Relaxed structures: TiSnS4

One point defect at a time was put into TiSnS4: S vacancy (next to 3 Ti); Sn vacancy; S-on-Sn antisite. The perfect cell has 24 atoms. Its lattice was held, and the atoms relaxed.

A neutral S vacancy (next to 3 Ti) in TiSnS4 (P-3m1), 24-atom cell, spin-polarized, relaxed in PBE+D3(BJ) (GPAW):
{"group": "P3m1", "cell": {"a": 7.06, "c": 11.327}, "sites": [["S", "1a", 0, 0, 0.6358], ["S", "1b", "1/3", "2/3", 0.3671], ["S", "1b", "1/3", "2/3", 0.8568], ["S", "3d", 0.0068, 0.5034, 0.1226], ["S", "3d", 0.3222, 0.1611, 0.8941], ["S", "3d", 0.3288, 0.1644, 0.3642], ["S", "3d", 0.5025, 0.005, 0.6333], ["Sn", "1c", "2/3", "1/3", 0.4946], ["Sn", "3d", 0.1665, 0.3331, 0.5011], ["Ti", "1c", "2/3", "1/3", 0.0092], ["Ti", "3d", 0.1873, 0.3745, 0.9903]]}

A neutral Sn vacancy in TiSnS4 (P-3m1), 24-atom cell, relaxed in PBE+D3(BJ) (GPAW):
23
Lattice="3.53 -6.1141 0 3.53 6.1141 0 0 0 11.3274" pbc="T T T"
Ti 5.057 -3.071 0.063
Ti 3.287 0.039 0.074
S 3.28 2.076 1.346
S 3.274 -4.031 1.375
S 1.527 -0.996 1.382
S 5.09 -0.951 1.368
S 3.552 -1.831 4.203
S 1.412 1.01 4.202
S 4.036 2.534 4.196
S 6.682 -0.013 4.283
Sn 5.318 -2.937 5.664
Sn 3.47 0.248 5.668
Sn 1.834 -2.827 6.149
S 6.013 -0.407 6.242
S 3.678 -3.866 7.264
S 1.845 -0.711 7.264
S 3.451 2.184 7.424
S 3.297 -1.983 9.979
S 1.546 1.077 9.998
S 5.049 1.055 9.962
S 3.29 4.116 9.97
Ti 6.768 0.04 11.232
Ti 5.146 3.187 11.311

A neutral S-on-Sn antisite in TiSnS4 (P-3m1), 24-atom cell, relaxed in PBE+D3(BJ) (GPAW):
{"group": "P-3m1", "cell": {"a": 7.06, "c": 11.327}, "sites": [["S", "1b", 0, 0, 0.5], ["S", "2d", "1/3", "2/3", 0.1216], ["S", "2d", "1/3", "2/3", 0.6333], ["S", "6i", 0.1591, 0.3182, 0.3693], ["S", "6i", 0.1669, 0.3337, 0.8802], ["Sn", "3f", 0, 0.5, 0.5], ["Ti", "1a", 0, 0, 0], ["Ti", "3e", 0, 0.5, 0]]}
